Relaxed structures: EuFe4Sb12

In EuFe4Sb12, one Fe atom in 8 was replaced by Cr or Mn. All runs used one cell of 34 atoms, in which the atoms and the lattice relaxed.

Cr substituting for Fe in EuFe4Sb12 (Im-3), 1 in 8, spin-polarized, not the ground state, relaxed in PBEsol (doubtful: the cells may be in different spin or electronic states, so their differences needn't come from the stated change):
{"group": "R-3", "cell": {"a": 12.882, "c": 15.704}, "sites": [["Cr", "3a", 0, 0, 0], ["Eu", "6c", 0, 0, 0.2493], ["Fe", "3b", 0, 0, 0.5], ["Fe", "9d", 0, 0.5, 0.5], ["Fe", "9e", 0, 0.5, 0], ["Sb", "18f", 0.0025, 0.1686, 0.5842], ["Sb", "18f", 0.0046, 0.1762, 0.0863], ["Sb", "18f", 0.0557, 0.609, 0.8594], ["Sb", "18f", 0.0563, 0.7805, 0.6931]]}

Mn substituting for Fe in EuFe4Sb12 (Im-3), 1 in 8, spin-polarized, not the ground state, relaxed in PBEsol (doubtful: the cells may be in different spin or electronic states, so their differences needn't come from the stated change):
{"group": "R-3", "cell": {"a": 12.859, "c": 15.695}, "sites": [["Eu", "6c", 0, 0, 0.2505], ["Fe", "3b", 0, 0, 0.5], ["Fe", "9d", 0, 0.5, 0.5], ["Fe", "9e", 0, 0.5, 0], ["Mn", "3a", 0, 0, 0], ["Sb", "18f", 0.0028, 0.1689, 0.5841], ["Sb", "18f", 0.0045, 0.175, 0.0863], ["Sb", "18f", 0.0558, 0.6094, 0.8597], ["Sb", "18f", 0.0563, 0.7806, 0.6933]]}

Mn substituting for Fe in EuFe4Sb12 (Im-3), 1 in 8, spin-polarized, not the ground state, relaxed in r2SCAN (doubtful):
{"group": "R-3", "cell": {"a": 13.037, "c": 15.93}, "sites": [["Eu", "6c", 0, 0, 0.2503], ["Fe", "3b", 0, 0, 0.5], ["Fe", "9d", 0, 0.5, 0.5], ["Fe", "9e", 0, 0.5, 0], ["Mn", "3a", 0, 0, 0], ["Sb", "18f", 0.0041, 0.171, 0.5847], ["Sb", "18f", 0.007, 0.1796, 0.0871], ["Sb", "18f", 0.0545, 0.6071, 0.8592], ["Sb", "18f", 0.0565, 0.7812, 0.6918]]}
